Crystal record: Al4S4SeTe (C2/m)

Al4S4SeTe was derived from Ga4S4SeTe (C2/m; itself made from Bi2O2Se by substitution) by replacing Ga by Al.

The geometry is from PBEsol (GPAW, 550 eV cutoff) under symmetry constraints. Single-point runs followed with the hybrid HSE06 (VASP). Values from LDA (VASP) follow a separate relaxation.

Computing times, on virtual CPUs of a shared Intel Xeon server
Method | k-points | One run
PBEsol (GPAW) | 9×9×4 | 3.2 min on 4 CPUs
LDA (VASP) | 9×9×4 | not given
HSE06 (VASP) | 5×5×2 | not given
One run is the wall time to compute the 10-atom cell from scratch, at fixed geometry with those k-points, plus any analysis of its bands, orbitals and charges, which differs between methods.

An atom moved by 1.9 Å as the cell relaxed, so its bonds may not be those that it was built with. The cell's proportions changed by 65% as it relaxed. A machine-learned potential finds that this structure, once disturbed, distorts and gains at least 53 meV per atom. Spin-orbit coupling is left out of the properties listed below, though the crystal holds Te. The formation energy's elemental references include the S8 molecule. Optical values are for the mean permittivity over polarisations, from direct transitions, broadened by 0.1 eV or more, and lack excitons, local fields and phonons. They have a k-mesh of their own (12×12×6), which can leave them a few per cent off. For HSE06 they come from the transitions of PBEsol, all moved by the difference between the direct gaps, which can jump by a few tenths of an eV where that gap changes its k-point or its bands. The onset of absorption is not the band gap. In tests on known crystals, it was typically 23% too low in PBEsol and 8% too low in r2SCAN, but 9% too high with the hybrid HSE06.

Property | Method and value
Band gap (eV) | PBEsol gives 0.49, HSE06 gives 1.27, LDA gives 0.49
Formation energy (eV/atom) | PBEsol gives −0.473, LDA gives −0.540
Volume per atom (Å³) | PBEsol gives 24.39, LDA gives 23.71
Onset of strong absorption (10 per μm), in eV | PBEsol gives 1.85, HSE06 gives 2.51

In PBEsol the gap is indirect; the valence edge is mainly Te p and S p. The machine-learned potential PET-OMat-S has no result, as it relaxes the parent to another structure.

data_Al4S4SeTe
_symmetry_space_group_name_H-M 'C2/m'
_symmetry_Int_Tables_number 12
_cell_length_a 11.196
_cell_length_b 3.713
_cell_length_c 11.925
_cell_angle_alpha 90
_cell_angle_beta 100.33
_cell_angle_gamma 90
loop_
_atom_site_label
_atom_site_fract_x
_atom_site_fract_y
_atom_site_fract_z
S1 0.7461 0 0.1585
S2 0.333 0 0.4291
Al1 0.3501 0 0.2469
Al2 0.5403 0 0.1485
Se1 0 0 0
Te1 0 0 0.5